Relaxed structures: Hf2Mo2Se5Te3

The amount of I in Hf2Mo2Se5Te3 was varied, by putting it in place of one Se atom (site 1 of 5) in cells of 36 and 12 atoms. In each cell the atoms and the lattice relaxed.

Hf2Mo2Se5Te3 (P3m1), relaxed in rev-vdW-DF2 (VASP):
{"group": "P3m1", "cell": {"a": 3.523, "c": 27.004}, "sites": [["Hf", "1b", "1/3", "2/3", 0.3622], ["Hf", "1b", "1/3", "2/3", 0.89], ["Mo", "1a", 0, 0, 0.1261], ["Mo", "1a", 0, 0, 0.6185], ["Se", "1a", 0, 0, 0.3009], ["Se", "1a", 0, 0, 0.9513], ["Se", "1b", "1/3", "2/3", 0.0666], ["Se", "1b", "1/3", "2/3", 0.1856], ["Se", "1b", "1/3", "2/3", 0.5598], ["Te", "1a", 0, 0, 0.4389], ["Te", "1a", 0, 0, 0.8136], ["Te", "1b", "1/3", "2/3", 0.6865]]}

I substituting for Se (site 1 of 5) in Hf2Mo2Se5Te3 (P3m1), 6.67% I, relaxed in rev-vdW-DF2 (VASP):
{"group": "P31m", "cell": {"a": 6.148, "c": 26.943}, "sites": [["Hf", "1a", 0, 0, 0.3638], ["Hf", "1a", 0, 0, 0.8893], ["Hf", "2b", "1/3", "2/3", 0.3642], ["Hf", "2b", "1/3", "2/3", 0.8892], ["I", "1a", 0, 0, 0.1916], ["Mo", "3c", 0, 0.6555, 0.124], ["Mo", "3c", 0, 0.6666, 0.6187], ["Se", "1a", 0, 0, 0.0674], ["Se", "1a", 0, 0, 0.5602], ["Se", "2b", "1/3", "2/3", 0.0639], ["Se", "2b", "1/3", "2/3", 0.1831], ["Se", "2b", "1/3", "2/3", 0.5602], ["Se", "3c", 0, 0.6656, 0.3025], ["Se", "3c", 0, 0.6667, 0.9504], ["Te", "1a", 0, 0, 0.6866], ["Te", "2b", "1/3", "2/3", 0.6866], ["Te", "3c", 0, 0.6668, 0.8135], ["Te", "3c", 0, 0.6669, 0.4397]]}
